Relaxed structures: TaAl3

In TaAl3, every Al atom was replaced by Ti or Ru. Each began in the structure of TaAl3, and the atoms and the lattice relaxed within its symmetry.

TaAl3 (I4/mmm), relaxed in OFR2 (VASP):
{"group": "I4/mmm", "cell": {"a": 3.826, "c": 8.479}, "sites": [["Al", "2b", 0, 0, 0.5], ["Al", "4d", 0, 0.5, 0.25], ["Ta", "2a", 0, 0, 0]]}

TaAl3 (I4/mmm), relaxed in TPSS (VASP):
{"group": "I4/mmm", "cell": {"a": 3.839, "c": 8.522}, "sites": [["Al", "2b", 0, 0, 0.5], ["Al", "4d", 0, 0.5, 0.25], ["Ta", "2a", 0, 0, 0]]}

TaAl3 (I4/mmm), relaxed in WC (SIESTA):
{"group": "I4/mmm", "cell": {"a": 3.835, "c": 8.51}, "sites": [["Al", "2b", 0, 0, 0.5], ["Al", "4d", 0, 0.5, 0.25], ["Ta", "2a", 0, 0, 0]]}

TaTi3 (I4/mmm), relaxed in r2SCAN (VASP):
{"group": "I4/mmm", "cell": {"a": 4.131, "c": 8.233}, "sites": [["Ta", "2a", 0, 0, 0], ["Ti", "2b", 0, 0, 0.5], ["Ti", "4d", 0, 0.5, 0.25]]}

TaTi3 (I4/mmm), relaxed in PBEsol (VASP):
{"group": "I4/mmm", "cell": {"a": 4.068, "c": 8.171}, "sites": [["Ta", "2a", 0, 0, 0], ["Ti", "2b", 0, 0, 0.5], ["Ti", "4d", 0, 0.5, 0.25]]}

TaTi3 (I4/mmm), relaxed in OFR2 (VASP):
{"group": "I4/mmm", "cell": {"a": 4.1, "c": 8.197}, "sites": [["Ta", "2a", 0, 0, 0], ["Ti", "2b", 0, 0, 0.5], ["Ti", "4d", 0, 0.5, 0.25]]}

TaTi3 (I4/mmm), relaxed in TPSS (VASP):
{"group": "I4/mmm", "cell": {"a": 4.097, "c": 8.222}, "sites": [["Ta", "2a", 0, 0, 0], ["Ti", "2b", 0, 0, 0.5], ["Ti", "4d", 0, 0.5, 0.25]]}

TaTi3 (I4/mmm), relaxed in WC (SIESTA):
{"group": "I4/mmm", "cell": {"a": 4.096, "c": 8.122}, "sites": [["Ta", "2a", 0, 0, 0], ["Ti", "2b", 0, 0, 0.5], ["Ti", "4d", 0, 0.5, 0.25]]}

TaRu3 (I4/mmm), relaxed in r2SCAN (VASP):
{"group": "I4/mmm", "cell": {"a": 3.868, "c": 7.817}, "sites": [["Ru", "2b", 0, 0, 0.5], ["Ru", "4d", 0, 0.5, 0.25], ["Ta", "2a", 0, 0, 0]]}

TaRu3 (I4/mmm), relaxed in PBEsol (VASP):
{"group": "I4/mmm", "cell": {"a": 3.846, "c": 7.769}, "sites": [["Ru", "2b", 0, 0, 0.5], ["Ru", "4d", 0, 0.5, 0.25], ["Ta", "2a", 0, 0, 0]]}

TaRu3 (I4/mmm), relaxed in OFR2 (VASP):
{"group": "I4/mmm", "cell": {"a": 3.852, "c": 7.785}, "sites": [["Ru", "2b", 0, 0, 0.5], ["Ru", "4d", 0, 0.5, 0.25], ["Ta", "2a", 0, 0, 0]]}

TaRu3 (I4/mmm), relaxed in TPSS (VASP):
{"group": "I4/mmm", "cell": {"a": 3.871, "c": 7.817}, "sites": [["Ru", "2b", 0, 0, 0.5], ["Ru", "4d", 0, 0.5, 0.25], ["Ta", "2a", 0, 0, 0]]}

TaRu3 (I4/mmm), relaxed in WC (SIESTA):
{"group": "I4/mmm", "cell": {"a": 3.859, "c": 7.783}, "sites": [["Ru", "2b", 0, 0, 0.5], ["Ru", "4d", 0, 0.5, 0.25], ["Ta", "2a", 0, 0, 0]]}

TaRu3 (I4/mmm), held on the lattice of TaAl3, relaxed in r2SCAN (VASP):
{"group": "I4/mmm", "cell": {"a": 3.835, "c": 8.5}, "sites": [["Ru", "2b", 0, 0, 0.5], ["Ru", "4d", 0, 0.5, 0.25], ["Ta", "2a", 0, 0, 0]]}

TaRu3 (I4/mmm), held on the lattice of TaAl3, relaxed in PBEsol (VASP):
{"group": "I4/mmm", "cell": {"a": 3.83, "c": 8.504}, "sites": [["Ru", "2b", 0, 0, 0.5], ["Ru", "4d", 0, 0.5, 0.25], ["Ta", "2a", 0, 0, 0]]}

TaRu3 (I4/mmm), held on the lattice of TaAl3, relaxed in OFR2 (VASP):
{"group": "I4/mmm", "cell": {"a": 3.825, "c": 8.479}, "sites": [["Ru", "2b", 0, 0, 0.5], ["Ru", "4d", 0, 0.5, 0.25], ["Ta", "2a", 0, 0, 0]]}

TaRu3 (I4/mmm), held on the lattice of TaAl3, relaxed in TPSS (VASP):
{"group": "I4/mmm", "cell": {"a": 3.839, "c": 8.521}, "sites": [["Ru", "2b", 0, 0, 0.5], ["Ru", "4d", 0, 0.5, 0.25], ["Ta", "2a", 0, 0, 0]]}

TaRu3 (I4/mmm), held on the lattice of TaAl3, relaxed in WC (SIESTA):
{"group": "I4/mmm", "cell": {"a": 3.835, "c": 8.51}, "sites": [["Ru", "2b", 0, 0, 0.5], ["Ru", "4d", 0, 0.5, 0.25], ["Ta", "2a", 0, 0, 0]]}
